Relaxed structures: Ga4As3Bi

In Ga4As3Bi, every As atom was replaced by N, P or Sb. Each began in the structure of Ga4As3Bi, and the atoms and the lattice relaxed within its symmetry.

Ga4As3Bi (P-4m2), relaxed in PBE (Quantum ESPRESSO):
{"group": "P-4m2", "cell": {"a": 4.181, "c": 11.885}, "sites": [["As", "1d", 0, 0, 0.5], ["As", "2f", 0.5, 0.5, 0.2633], ["Bi", "1a", 0, 0, 0], ["Ga", "2g", 0, 0.5, 0.1448], ["Ga", "2g", 0, 0.5, 0.618]]}

Ga4N3Bi (P-4m2), unstable to distortion according to a learned potential, relaxed in PBE (Quantum ESPRESSO):
{"group": "P-4m2", "cell": {"a": 3.223, "c": 12.404}, "sites": [["Bi", "1a", 0, 0, 0], ["Ga", "2g", 0, 0.5, 0.2214], ["Ga", "2g", 0, 0.5, 0.5916], ["N", "1d", 0, 0, 0.5], ["N", "2f", 0.5, 0.5, 0.317]]}

Ga4P3Bi (P-4m2), relaxed in PBE (Quantum ESPRESSO):
{"group": "P-4m2", "cell": {"a": 4.039, "c": 11.541}, "sites": [["Bi", "1a", 0, 0, 0], ["Ga", "2g", 0, 0.5, 0.1529], ["Ga", "2g", 0, 0.5, 0.6154], ["P", "1d", 0, 0, 0.5], ["P", "2f", 0.5, 0.5, 0.2684]]}

Ga4Sb3Bi (P-4m2), held on the lattice of Ga4As3Bi, relaxed in PBE (Quantum ESPRESSO):
{"group": "P-4m2", "cell": {"a": 4.187, "c": 11.857}, "sites": [["Bi", "1a", 0, 0, 0], ["Ga", "2g", 0, 0.5, 0.1309], ["Ga", "2g", 0, 0.5, 0.623], ["Sb", "1d", 0, 0, 0.5], ["Sb", "2f", 0.5, 0.5, 0.2537]]}
